Relaxed structures: PbS

Biaxial strain was applied to PbS in the (110) plane. Positive strain is tensile. The atoms and the rest of the lattice relaxed, so that the only stress is the imposed one.

PbS (Fm-3m), -0.5% biaxial strain in the (110) plane, relaxed in r2SCAN (VASP):
{"group": "Immm", "cell": {"a": 4.204, "b": 4.241, "c": 5.945}, "sites": [["Pb", "2b", 0, 0.5, 0.5], ["S", "2d", 0, 0.5, 0]]}

PbS (Fm-3m), -0.5% biaxial strain in the (110) plane, relaxed in PBEsol (Quantum ESPRESSO):
{"group": "Immm", "cell": {"a": 4.149, "b": 4.186, "c": 5.868}, "sites": [["Pb", "2a", 0, 0, 0], ["S", "2c", 0, 0, 0.5]]}

PbS (Fm-3m), -0.5% biaxial strain in the (110) plane, relaxed in AM05 (SIESTA):
{"group": "Immm", "cell": {"a": 4.19, "b": 4.226, "c": 5.926}, "sites": [["Pb", "2a", 0, 0, 0], ["S", "2c", 0, 0, 0.5]]}

PbS (Fm-3m), +0.5% biaxial strain in the (110) plane, relaxed in r2SCAN (VASP):
{"group": "Immm", "cell": {"a": 4.209, "b": 4.246, "c": 6.005}, "sites": [["Pb", "2c", 0, 0, 0.5], ["S", "2a", 0, 0, 0]]}

PbS (Fm-3m), +0.5% biaxial strain in the (110) plane, relaxed in PBEsol (Quantum ESPRESSO):
{"group": "Immm", "cell": {"a": 4.154, "b": 4.191, "c": 5.927}, "sites": [["Pb", "2b", 0, 0.5, 0.5], ["S", "2d", 0, 0.5, 0]]}

PbS (Fm-3m), +0.5% biaxial strain in the (110) plane, relaxed in AM05 (SIESTA):
{"group": "Immm", "cell": {"a": 4.196, "b": 4.233, "c": 5.986}, "sites": [["Pb", "2c", 0, 0, 0.5], ["S", "2a", 0, 0, 0]]}

PbS (Fm-3m), +1% biaxial strain in the (110) plane, relaxed in r2SCAN (VASP):
{"group": "Immm", "cell": {"a": 4.193, "b": 4.267, "c": 6.034}, "sites": [["Pb", "2b", 0, 0.5, 0.5], ["S", "2d", 0, 0.5, 0]]}

PbS (Fm-3m), +1% biaxial strain in the (110) plane, relaxed in PBEsol (Quantum ESPRESSO):
{"group": "Immm", "cell": {"a": 4.139, "b": 4.212, "c": 5.957}, "sites": [["Pb", "2b", 0, 0.5, 0.5], ["S", "2d", 0, 0.5, 0]]}

PbS (Fm-3m), +1% biaxial strain in the (110) plane, relaxed in AM05 (ABINIT):
{"group": "Immm", "cell": {"a": 4.157, "b": 4.23, "c": 5.982}, "sites": [["Pb", "2c", 0, 0, 0.5], ["S", "2a", 0, 0, 0]]}

PbS (Fm-3m), +1% biaxial strain in the (110) plane, other dimensions held, relaxed in r2SCAN (VASP):
{"group": "Immm", "cell": {"a": 4.225, "b": 4.267, "c": 6.034}, "sites": [["Pb", "2b", 0, 0.5, 0.5], ["S", "2d", 0, 0.5, 0]]}

PbS (Fm-3m), +1% biaxial strain in the (110) plane, other dimensions held, relaxed in PBEsol (Quantum ESPRESSO):
{"group": "Immm", "cell": {"a": 4.17, "b": 4.212, "c": 5.957}, "sites": [["Pb", "2b", 0, 0.5, 0.5], ["S", "2d", 0, 0.5, 0]]}

PbS (Fm-3m), +1% biaxial strain in the (110) plane, other dimensions held, relaxed in AM05 (SIESTA):
{"group": "Immm", "cell": {"a": 4.211, "b": 4.254, "c": 6.015}, "sites": [["Pb", "2b", 0, 0.5, 0.5], ["S", "2d", 0, 0.5, 0]]}
